Relaxed structures: Ga2AlB2As5

In Ga2AlB2As5, every As atom was replaced by N, P or Sb. Each began in the structure of Ga2AlB2As5, and the atoms and the lattice relaxed within its symmetry.

Ga2AlB2As5 (Cm), relaxed in r2SCAN+D3(BJ) (our DFT code):
{"group": "Cm", "cell": {"a": 19.669, "b": 3.722, "c": 5.274, "beta": 105.45}, "sites": [["Al", "2a", 0.2891, 0.5, 0.7886], ["As", "2a", 0.0131, 0.5, 0.7311], ["As", "2a", 0.1117, 0, 0.4013], ["As", "2a", 0.1879, 0.5, 0.9772], ["As", "2a", 0.2865, 0, 0.5027], ["As", "2a", 0.4004, 0.5, 0.116], ["B", "2a", 0.1073, 0.5, 0.6209], ["B", "2a", 0.192, 0, 0.2049], ["Ga", "2a", 0.012, 0, 0.0125], ["Ga", "2a", 0.4001, 0, 0.3948]]}

Ga2AlB2As5 (Cm), relaxed in MS-PBEl (VASP):
{"group": "Cm", "cell": {"a": 19.848, "b": 3.754, "c": 5.325, "beta": 105.46}, "sites": [["Al", "2a", 0.2109, 0, 0.2113], ["As", "2a", 0.0995, 0, 0.8834], ["As", "2a", 0.214, 0.5, 0.4977], ["As", "2a", 0.3121, 0, 0.0219], ["As", "2a", 0.3881, 0.5, 0.5979], ["As", "2a", 0.4866, 0, 0.2694], ["B", "2a", 0.3082, 0.5, 0.7951], ["B", "2a", 0.3923, 0, 0.3785], ["Ga", "2a", 0.1002, 0.5, 0.606], ["Ga", "2a", 0.4881, 0.5, 0.9887]]}

Ga2AlB2As5 (Cm), relaxed in B3LYP (our DFT code):
{"group": "Cm", "cell": {"a": 19.973, "b": 3.79, "c": 5.365, "beta": 105.5}, "sites": [["Al", "2a", 0.289, 0.5, 0.7869], ["As", "2a", 0.0133, 0.5, 0.7311], ["As", "2a", 0.1117, 0, 0.4008], ["As", "2a", 0.1885, 0.5, 0.9772], ["As", "2a", 0.2864, 0, 0.5054], ["As", "2a", 0.3998, 0.5, 0.1154], ["B", "2a", 0.1074, 0.5, 0.6232], ["B", "2a", 0.1924, 0, 0.2078], ["Ga", "2a", 0.0116, 0, 0.0105], ["Ga", "2a", 0.3999, 0, 0.3917]]}

Ga2AlB2As5 (Cm), relaxed in LDA (CP2K):
{"group": "Cm", "cell": {"a": 19.561, "b": 3.699, "c": 5.242, "beta": 105.44}, "sites": [["Al", "2a", 0.2885, 0.5, 0.7883], ["As", "2a", 0.0136, 0.5, 0.7306], ["As", "2a", 0.1123, 0, 0.4034], ["As", "2a", 0.1874, 0.5, 0.9782], ["As", "2a", 0.2859, 0, 0.5017], ["As", "2a", 0.4003, 0.5, 0.1146], ["B", "2a", 0.1077, 0.5, 0.6205], ["B", "2a", 0.1917, 0, 0.204], ["Ga", "2a", 0.0125, 0, 0.0134], ["Ga", "2a", 0.4001, 0, 0.3953]]}

Ga2AlB2N5 (Cm), relaxed in PBEsol (our DFT code):
{"group": "Cm", "cell": {"a": 15.39, "b": 2.912, "c": 4.065, "beta": 105.24}, "sites": [["Al", "2a", 0.2859, 0.5, 0.7833], ["B", "2a", 0.1081, 0.5, 0.6334], ["B", "2a", 0.1936, 0, 0.219], ["Ga", "2a", 0.0136, 0, 0.0152], ["Ga", "2a", 0.3991, 0, 0.3934], ["N", "2a", 0.0165, 0.5, 0.7185], ["N", "2a", 0.1158, 0, 0.4103], ["N", "2a", 0.1866, 0.5, 0.9791], ["N", "2a", 0.2834, 0, 0.5007], ["N", "2a", 0.3973, 0.5, 0.097]]}

Ga2AlB2N5 (Cm), relaxed in r2SCAN+D3(BJ) (our DFT code):
{"group": "Cm", "cell": {"a": 15.339, "b": 2.915, "c": 4.057, "beta": 105.25}, "sites": [["Al", "2a", 0.2861, 0.5, 0.7827], ["B", "2a", 0.108, 0.5, 0.6347], ["B", "2a", 0.1939, 0, 0.221], ["Ga", "2a", 0.0134, 0, 0.0143], ["Ga", "2a", 0.3991, 0, 0.3919], ["N", "2a", 0.0161, 0.5, 0.7189], ["N", "2a", 0.1154, 0, 0.4083], ["N", "2a", 0.1872, 0.5, 0.9778], ["N", "2a", 0.2838, 0, 0.503], ["N", "2a", 0.397, 0.5, 0.0974]]}

Ga2AlB2N5 (Cm), relaxed in MS-PBEl (VASP):
{"group": "Cm", "cell": {"a": 15.424, "b": 2.927, "c": 4.084, "beta": 105.27}, "sites": [["Al", "2a", 0.2863, 0.5, 0.7819], ["B", "2a", 0.108, 0.5, 0.6341], ["B", "2a", 0.1938, 0, 0.2187], ["Ga", "2a", 0.013, 0, 0.0163], ["Ga", "2a", 0.3993, 0, 0.3928], ["N", "2a", 0.0162, 0.5, 0.7203], ["N", "2a", 0.1155, 0, 0.4084], ["N", "2a", 0.1872, 0.5, 0.9775], ["N", "2a", 0.2838, 0, 0.5019], ["N", "2a", 0.397, 0.5, 0.0982]]}

Ga2AlB2N5 (Cm), relaxed in B3LYP (our DFT code):
{"group": "Cm", "cell": {"a": 15.422, "b": 2.949, "c": 4.095, "beta": 105.35}, "sites": [["Al", "2a", 0.2861, 0.5, 0.7814], ["B", "2a", 0.108, 0.5, 0.6371], ["B", "2a", 0.194, 0, 0.224], ["Ga", "2a", 0.0133, 0, 0.0122], ["Ga", "2a", 0.3989, 0, 0.3886], ["N", "2a", 0.0164, 0.5, 0.7196], ["N", "2a", 0.1154, 0, 0.4073], ["N", "2a", 0.1875, 0.5, 0.977], ["N", "2a", 0.2837, 0, 0.5049], ["N", "2a", 0.3967, 0.5, 0.0979]]}

Ga2AlB2N5 (Cm), relaxed in HSE06 (our DFT code):
{"group": "Cm", "cell": {"a": 15.358, "b": 2.914, "c": 4.057, "beta": 105.26}, "sites": [["Al", "2a", 0.2859, 0.5, 0.7827], ["B", "2a", 0.1081, 0.5, 0.6345], ["B", "2a", 0.1938, 0, 0.2207], ["Ga", "2a", 0.0137, 0, 0.0143], ["Ga", "2a", 0.399, 0, 0.3916], ["N", "2a", 0.0163, 0.5, 0.7185], ["N", "2a", 0.1156, 0, 0.4096], ["N", "2a", 0.1869, 0.5, 0.979], ["N", "2a", 0.2837, 0, 0.5023], ["N", "2a", 0.3971, 0.5, 0.0968]]}

Ga2AlB2N5 (Cm), relaxed in LDA (CP2K):
{"group": "Cm", "cell": {"a": 15.295, "b": 2.892, "c": 4.042, "beta": 105.22}, "sites": [["Al", "2a", 0.2861, 0.5, 0.7834], ["B", "2a", 0.1084, 0.5, 0.6325], ["B", "2a", 0.1938, 0, 0.2184], ["Ga", "2a", 0.0135, 0, 0.0153], ["Ga", "2a", 0.3988, 0, 0.394], ["N", "2a", 0.0166, 0.5, 0.7181], ["N", "2a", 0.1158, 0, 0.41], ["N", "2a", 0.1871, 0.5, 0.979], ["N", "2a", 0.2832, 0, 0.5031], ["N", "2a", 0.3968, 0.5, 0.0962]]}

Ga2AlB2P5 (Cm), relaxed in r2SCAN (our DFT code):
{"group": "Cm", "cell": {"a": 18.938, "b": 3.576, "c": 5.075, "beta": 105.45}, "sites": [["Al", "2a", 0.2885, 0.5, 0.7888], ["B", "2a", 0.1077, 0.5, 0.6215], ["B", "2a", 0.1915, 0, 0.205], ["Ga", "2a", 0.0125, 0, 0.0132], ["Ga", "2a", 0.4002, 0, 0.3961], ["P", "2a", 0.0142, 0.5, 0.7302], ["P", "2a", 0.1125, 0, 0.4031], ["P", "2a", 0.1868, 0.5, 0.9776], ["P", "2a", 0.2854, 0, 0.4991], ["P", "2a", 0.4006, 0.5, 0.1154]]}

Ga2AlB2P5 (Cm), relaxed in r2SCAN+D3(BJ) (our DFT code):
{"group": "Cm", "cell": {"a": 18.866, "b": 3.557, "c": 5.053, "beta": 105.44}, "sites": [["Al", "2a", 0.2116, 0, 0.2108], ["B", "2a", 0.3086, 0.5, 0.7957], ["B", "2a", 0.3922, 0, 0.379], ["Ga", "2a", 0.0998, 0.5, 0.6031], ["Ga", "2a", 0.4874, 0.5, 0.9862], ["P", "2a", 0.0994, 0, 0.885], ["P", "2a", 0.2147, 0.5, 0.5014], ["P", "2a", 0.3133, 0, 0.0223], ["P", "2a", 0.3874, 0.5, 0.5966], ["P", "2a", 0.4857, 0, 0.2701]]}

Ga2AlB2P5 (Cm), relaxed in MS-PBEl (VASP):
{"group": "Cm", "cell": {"a": 18.992, "b": 3.578, "c": 5.087, "beta": 105.46}, "sites": [["Al", "2a", 0.2885, 0.5, 0.7895], ["B", "2a", 0.1079, 0.5, 0.6202], ["B", "2a", 0.1911, 0, 0.2037], ["Ga", "2a", 0.0125, 0, 0.0115], ["Ga", "2a", 0.4004, 0, 0.3996], ["P", "2a", 0.0147, 0.5, 0.7301], ["P", "2a", 0.1126, 0, 0.4024], ["P", "2a", 0.1866, 0.5, 0.9771], ["P", "2a", 0.2849, 0, 0.4986], ["P", "2a", 0.4007, 0.5, 0.1172]]}

Ga2AlB2P5 (Cm), relaxed in B3LYP (our DFT code):
{"group": "Cm", "cell": {"a": 19.106, "b": 3.615, "c": 5.125, "beta": 105.48}, "sites": [["Al", "2a", 0.2884, 0.5, 0.7874], ["B", "2a", 0.1079, 0.5, 0.6235], ["B", "2a", 0.1919, 0, 0.2074], ["Ga", "2a", 0.0122, 0, 0.0117], ["Ga", "2a", 0.4001, 0, 0.3935], ["P", "2a", 0.0145, 0.5, 0.7301], ["P", "2a", 0.1126, 0, 0.4028], ["P", "2a", 0.1874, 0.5, 0.9777], ["P", "2a", 0.2852, 0, 0.5017], ["P", "2a", 0.3999, 0.5, 0.1142]]}

Ga2AlB2P5 (Cm), relaxed in HSE06 (our DFT code):
{"group": "Cm", "cell": {"a": 18.941, "b": 3.564, "c": 5.073, "beta": 105.46}, "sites": [["Al", "2a", 0.2879, 0.5, 0.7889], ["B", "2a", 0.1082, 0.5, 0.6217], ["B", "2a", 0.1912, 0, 0.2046], ["Ga", "2a", 0.0129, 0, 0.0141], ["Ga", "2a", 0.4001, 0, 0.3963], ["P", "2a", 0.0148, 0.5, 0.7292], ["P", "2a", 0.113, 0, 0.405], ["P", "2a", 0.1866, 0.5, 0.9789], ["P", "2a", 0.2849, 0, 0.4981], ["P", "2a", 0.4004, 0.5, 0.1133]]}

Ga2AlB2P5 (Cm), relaxed in LDA (CP2K):
{"group": "Cm", "cell": {"a": 18.754, "b": 3.533, "c": 5.023, "beta": 105.44}, "sites": [["Al", "2a", 0.288, 0.5, 0.7889], ["B", "2a", 0.1081, 0.5, 0.6208], ["B", "2a", 0.1912, 0, 0.2036], ["Ga", "2a", 0.013, 0, 0.0146], ["Ga", "2a", 0.4002, 0, 0.3973], ["P", "2a", 0.0147, 0.5, 0.7294], ["P", "2a", 0.1131, 0, 0.4052], ["P", "2a", 0.1863, 0.5, 0.9787], ["P", "2a", 0.2849, 0, 0.4977], ["P", "2a", 0.4005, 0.5, 0.1137]]}

Ga2AlB2Sb5 (Cm), relaxed in PBEsol (our DFT code):
{"group": "Cm", "cell": {"a": 21.386, "b": 4.043, "c": 5.733, "beta": 105.47}, "sites": [["Al", "2a", 0.2889, 0.5, 0.7898], ["B", "2a", 0.1073, 0.5, 0.6182], ["B", "2a", 0.1914, 0, 0.2017], ["Ga", "2a", 0.0125, 0, 0.0138], ["Ga", "2a", 0.4002, 0, 0.3954], ["Sb", "2a", 0.0126, 0.5, 0.7323], ["Sb", "2a", 0.1116, 0, 0.402], ["Sb", "2a", 0.1875, 0.5, 0.9778], ["Sb", "2a", 0.2868, 0, 0.5015], ["Sb", "2a", 0.4011, 0.5, 0.1175]]}

Ga2AlB2Sb5 (Cm), relaxed in r2SCAN+D3(BJ) (our DFT code):
{"group": "Cm", "cell": {"a": 21.379, "b": 4.05, "c": 5.736, "beta": 105.47}, "sites": [["Al", "2a", 0.2896, 0.5, 0.7899], ["B", "2a", 0.1069, 0.5, 0.6179], ["B", "2a", 0.1918, 0, 0.2022], ["Ga", "2a", 0.0118, 0, 0.0127], ["Ga", "2a", 0.4003, 0, 0.3955], ["Sb", "2a", 0.012, 0.5, 0.7333], ["Sb", "2a", 0.1109, 0, 0.3991], ["Sb", "2a", 0.1882, 0.5, 0.9761], ["Sb", "2a", 0.2874, 0, 0.5039], ["Sb", "2a", 0.401, 0.5, 0.1194]]}

Ga2AlB2Sb5 (Cm), relaxed in MS-PBEl (VASP):
{"group": "Cm", "cell": {"a": 21.573, "b": 4.084, "c": 5.791, "beta": 105.56}, "sites": [["Al", "2a", 0.2899, 0.5, 0.7878], ["B", "2a", 0.1072, 0.5, 0.5967], ["B", "2a", 0.1916, 0, 0.1811], ["Ga", "2a", 0.0121, 0, 0.0151], ["Ga", "2a", 0.3994, 0, 0.4026], ["Sb", "2a", 0.0122, 0.5, 0.2933], ["Sb", "2a", 0.111, 0, 0.8229], ["Sb", "2a", 0.188, 0.5, 0.399], ["Sb", "2a", 0.2868, 0, 0.0694], ["Sb", "2a", 0.4018, 0.5, 0.6821]]}

Ga2AlB2Sb5 (Cm), relaxed in B3LYP (our DFT code):
{"group": "Cm", "cell": {"a": 21.727, "b": 4.123, "c": 5.842, "beta": 105.52}, "sites": [["Al", "2a", 0.2104, 0, 0.2118], ["B", "2a", 0.3077, 0.5, 0.7949], ["B", "2a", 0.393, 0, 0.3797], ["Ga", "2a", 0.0999, 0.5, 0.6073], ["Ga", "2a", 0.4888, 0.5, 0.9893], ["Sb", "2a", 0.0997, 0, 0.8812], ["Sb", "2a", 0.2127, 0.5, 0.4934], ["Sb", "2a", 0.3112, 0, 0.0239], ["Sb", "2a", 0.3891, 0.5, 0.6016], ["Sb", "2a", 0.4877, 0, 0.2669]]}

Ga2AlB2Sb5 (Cm), relaxed in HSE06 (our DFT code):
{"group": "Cm", "cell": {"a": 21.442, "b": 4.052, "c": 5.757, "beta": 105.5}, "sites": [["Al", "2a", 0.2891, 0.5, 0.7895], ["B", "2a", 0.1073, 0.5, 0.6187], ["B", "2a", 0.1917, 0, 0.2025], ["Ga", "2a", 0.012, 0, 0.013], ["Ga", "2a", 0.4002, 0, 0.3951], ["Sb", "2a", 0.0126, 0.5, 0.7324], ["Sb", "2a", 0.1114, 0, 0.4007], ["Sb", "2a", 0.188, 0.5, 0.9772], ["Sb", "2a", 0.2869, 0, 0.503], ["Sb", "2a", 0.4008, 0.5, 0.1179]]}

Ga2AlB2Sb5 (Cm), relaxed in LDA (CP2K):
{"group": "Cm", "cell": {"a": 21.206, "b": 4.016, "c": 5.69, "beta": 105.48}, "sites": [["Al", "2a", 0.2893, 0.5, 0.7896], ["B", "2a", 0.107, 0.5, 0.6176], ["B", "2a", 0.1918, 0, 0.2018], ["Ga", "2a", 0.012, 0, 0.013], ["Ga", "2a", 0.4003, 0, 0.3957], ["Sb", "2a", 0.0123, 0.5, 0.7331], ["Sb", "2a", 0.1112, 0, 0.3999], ["Sb", "2a", 0.188, 0.5, 0.9765], ["Sb", "2a", 0.2872, 0, 0.5039], ["Sb", "2a", 0.4009, 0.5, 0.1189]]}

Ga2AlB2P5 (Cm), held on the lattice of Ga2AlB2As5, relaxed in r2SCAN (our DFT code):
{"group": "Cm", "cell": {"a": 19.749, "b": 3.741, "c": 5.296, "beta": 105.46}, "sites": [["Al", "2a", 0.2114, 0, 0.2151], ["B", "2a", 0.308, 0.5, 0.7877], ["B", "2a", 0.3927, 0, 0.372], ["Ga", "2a", 0.0997, 0.5, 0.6123], ["Ga", "2a", 0.4878, 0.5, 0.991], ["P", "2a", 0.0997, 0, 0.8836], ["P", "2a", 0.2147, 0.5, 0.4979], ["P", "2a", 0.3126, 0, 0.0236], ["P", "2a", 0.3879, 0.5, 0.5991], ["P", "2a", 0.4856, 0, 0.2677]]}

Ga2AlB2P5 (Cm), held on the lattice of Ga2AlB2As5, relaxed in PBEsol (our DFT code):
{"group": "Cm", "cell": {"a": 19.71, "b": 3.722, "c": 5.28, "beta": 105.45}, "sites": [["Al", "2a", 0.212, 0, 0.2149], ["B", "2a", 0.3085, 0.5, 0.7893], ["B", "2a", 0.3922, 0, 0.3726], ["Ga", "2a", 0.0997, 0.5, 0.6113], ["Ga", "2a", 0.4872, 0.5, 0.9897], ["P", "2a", 0.0995, 0, 0.8851], ["P", "2a", 0.2154, 0.5, 0.501], ["P", "2a", 0.3133, 0, 0.0218], ["P", "2a", 0.3872, 0.5, 0.596], ["P", "2a", 0.485, 0, 0.2685]]}

Ga2AlB2P5 (Cm), held on the lattice of Ga2AlB2As5, relaxed in r2SCAN+D3(BJ) (our DFT code):
{"group": "Cm", "cell": {"a": 19.669, "b": 3.722, "c": 5.274, "beta": 105.45}, "sites": [["Al", "2a", 0.2113, 0, 0.2146], ["B", "2a", 0.308, 0.5, 0.7884], ["B", "2a", 0.3927, 0, 0.3726], ["Ga", "2a", 0.0997, 0.5, 0.6112], ["Ga", "2a", 0.4879, 0.5, 0.9906], ["P", "2a", 0.0996, 0, 0.8836], ["P", "2a", 0.2146, 0.5, 0.4981], ["P", "2a", 0.3126, 0, 0.0238], ["P", "2a", 0.3879, 0.5, 0.5992], ["P", "2a", 0.4857, 0, 0.2678]]}

Ga2AlB2P5 (Cm), held on the lattice of Ga2AlB2As5, relaxed in MS-PBEl (VASP):
{"group": "Cm", "cell": {"a": 19.847, "b": 3.753, "c": 5.325, "beta": 105.45}, "sites": [["Al", "2a", 0.2882, 0.5, 0.7843], ["B", "2a", 0.1079, 0.5, 0.6292], ["B", "2a", 0.1919, 0, 0.2126], ["Ga", "2a", 0.0121, 0, 0.0088], ["Ga", "2a", 0.4001, 0, 0.3861], ["P", "2a", 0.015, 0.5, 0.7319], ["P", "2a", 0.1126, 0, 0.4026], ["P", "2a", 0.1875, 0.5, 0.9775], ["P", "2a", 0.2848, 0, 0.5019], ["P", "2a", 0.4, 0.5, 0.115]]}

Ga2AlB2P5 (Cm), held on the lattice of Ga2AlB2As5, relaxed in B3LYP (our DFT code):
{"group": "Cm", "cell": {"a": 19.976, "b": 3.79, "c": 5.364, "beta": 105.5}, "sites": [["Al", "2a", 0.2883, 0.5, 0.7834], ["B", "2a", 0.1075, 0.5, 0.631], ["B", "2a", 0.1924, 0, 0.2157], ["Ga", "2a", 0.0121, 0, 0.0073], ["Ga", "2a", 0.4, 0, 0.384], ["P", "2a", 0.0148, 0.5, 0.732], ["P", "2a", 0.1123, 0, 0.401], ["P", "2a", 0.188, 0.5, 0.9765], ["P", "2a", 0.285, 0, 0.5047], ["P", "2a", 0.3996, 0.5, 0.1144]]}

Ga2AlB2P5 (Cm), held on the lattice of Ga2AlB2As5, relaxed in HSE06 (our DFT code):
{"group": "Cm", "cell": {"a": 19.756, "b": 3.731, "c": 5.299, "beta": 105.48}, "sites": [["Al", "2a", 0.2881, 0.5, 0.7849], ["B", "2a", 0.1077, 0.5, 0.628], ["B", "2a", 0.1918, 0, 0.2118], ["Ga", "2a", 0.0125, 0, 0.0096], ["Ga", "2a", 0.4002, 0, 0.3877], ["P", "2a", 0.0148, 0.5, 0.7315], ["P", "2a", 0.1125, 0, 0.4028], ["P", "2a", 0.1872, 0.5, 0.9777], ["P", "2a", 0.2849, 0, 0.5012], ["P", "2a", 0.4001, 0.5, 0.1148]]}

Ga2AlB2P5 (Cm), held on the lattice of Ga2AlB2As5, relaxed in LDA (CP2K):
{"group": "Cm", "cell": {"a": 19.56, "b": 3.699, "c": 5.243, "beta": 105.44}, "sites": [["Al", "2a", 0.2118, 0, 0.215], ["B", "2a", 0.3083, 0.5, 0.7893], ["B", "2a", 0.3924, 0, 0.3731], ["Ga", "2a", 0.0996, 0.5, 0.6109], ["Ga", "2a", 0.4875, 0.5, 0.99], ["P", "2a", 0.0996, 0, 0.8845], ["P", "2a", 0.2151, 0.5, 0.4997], ["P", "2a", 0.3131, 0, 0.0224], ["P", "2a", 0.3874, 0.5, 0.597], ["P", "2a", 0.4852, 0, 0.2682]]}
